Relaxed structures: HfZrCN

Films of HfZrCN with (11-20) faces were cut to different thicknesses. Each has the bulk's composition, and bare surfaces. The in-plane lattice was held at the bulk's, and all atoms relaxed.

The (11-20) surface of HfZrCN (P3m1), 4.8 Å film, relaxed in PBEsol (VASP):
12
Lattice="5.4831 0 0 0 5.5193 0 0 0 16.1866" pbc="T T F"
Zr 4.136 1.196 6.526
C 2.735 2.746 6.573
Hf 1.328 4.333 6.623
N 0.009 2.76 6.657
C 2.754 0.015 8.093
Hf 1.394 1.765 8.093
Zr 4.073 3.753 8.093
N 0.035 5.512 8.093
N 0.009 2.76 9.529
C 2.735 2.746 9.613
Hf 1.328 4.333 9.564
Zr 4.136 1.196 9.66

The (11-20) surface of HfZrCN (P3m1), 6.4 Å film, relaxed in PBEsol (VASP):
16
Lattice="5.4831 0 0 0 5.5193 0 0 0 17.7799" pbc="T T F"
Zr 4.127 1.187 6.502
C 2.739 2.745 6.646
Hf 1.323 4.354 6.613
N 0.01 2.755 6.777
N 0.031 5.512 7.938
C 2.75 0.01 7.955
Hf 1.402 1.764 8.086
Zr 4.067 3.75 8.099
Zr 4.067 0.991 9.681
Hf 1.402 4.524 9.694
N 0.031 2.752 9.842
C 2.75 2.77 9.825
N 0.01 5.515 11.003
C 2.739 5.504 11.134
Hf 1.323 1.594 11.167
Zr 4.127 3.946 11.278

The (11-20) surface of HfZrCN (P3m1), 8.0 Å film, relaxed in PBEsol (VASP):
20
Lattice="5.4831 0 0 0 5.5193 0 0 0 19.3732" pbc="T T F"
Zr 4.121 1.18 6.517
C 2.73 2.744 6.591
Hf 1.33 4.364 6.61
N 0.015 2.76 6.725
C 2.743 0.006 7.993
N 0.031 5.509 8.032
Hf 1.39 1.791 8.089
Zr 4.075 3.727 8.08
Zr 4.109 0.965 9.687
N 0.027 2.762 9.687
C 2.736 2.758 9.687
Hf 1.381 4.548 9.687
Hf 1.39 1.791 11.284
Zr 4.075 3.727 11.293
N 0.031 5.509 11.342
C 2.743 0.006 11.381
N 0.015 2.76 12.648
C 2.73 2.744 12.782
Hf 1.33 4.364 12.763
Zr 4.121 1.18 12.856

The (11-20) surface of HfZrCN (P3m1), 9.6 Å film, relaxed in PBEsol (VASP):
24
Lattice="5.4831 0 0 0 5.5193 0 0 0 20.9665" pbc="T T F"
Zr 4.116 1.19 6.505
C 2.727 2.743 6.604
Hf 1.321 4.364 6.616
N 0.01 2.759 6.751
C 2.747 0.01 7.969
N 0.036 5.506 8.015
Hf 1.396 1.793 8.101
Zr 4.066 3.726 8.093
Zr 4.102 0.944 9.665
N 0.029 2.758 9.746
C 2.739 2.756 9.72
Hf 1.385 4.567 9.685
N 0.029 5.518 11.221
C 2.739 5.516 11.247
Hf 1.385 1.807 11.281
Zr 4.102 3.704 11.301
Zr 4.066 0.967 12.873
Hf 1.396 4.553 12.866
N 0.036 2.746 12.951
C 2.747 2.77 12.997
N 0.01 5.518 14.215
Hf 1.321 1.604 14.35
C 2.727 5.503 14.362
Zr 4.116 3.949 14.462
